Relaxed structures: Bi2OTe2

In Bi2OTe2, every Bi atom was replaced by P or As. Each began in the structure of Bi2OTe2, and the atoms and the lattice relaxed within its symmetry.

Bi2OTe2 (P4/nmm), unstable to distortion according to a learned potential, relaxed in PBE (VASP):
{"group": "P4/nmm", "origin": 2, "cell": {"a": 4.227, "c": 16.359}, "sites": [["Bi", "2c", 0.25, 0.25, 0.4273], ["Bi", "2c", 0.25, 0.25, 0.853], ["O", "2b", 0.25, 0.75, 0.5], ["Te", "2c", 0.25, 0.25, 0.0935], ["Te", "2c", 0.25, 0.25, 0.6761]]}

P2OTe2 (P4/nmm), unstable to distortion according to a learned potential, relaxed in PBE (VASP):
{"group": "P4/nmm", "origin": 2, "cell": {"a": 3.758, "c": 14.91}, "sites": [["O", "2b", 0.25, 0.75, 0.5], ["P", "2c", 0.25, 0.25, 0.4322], ["P", "2c", 0.25, 0.25, 0.8425], ["Te", "2c", 0.25, 0.25, 0.1155], ["Te", "2c", 0.25, 0.25, 0.6746]]}
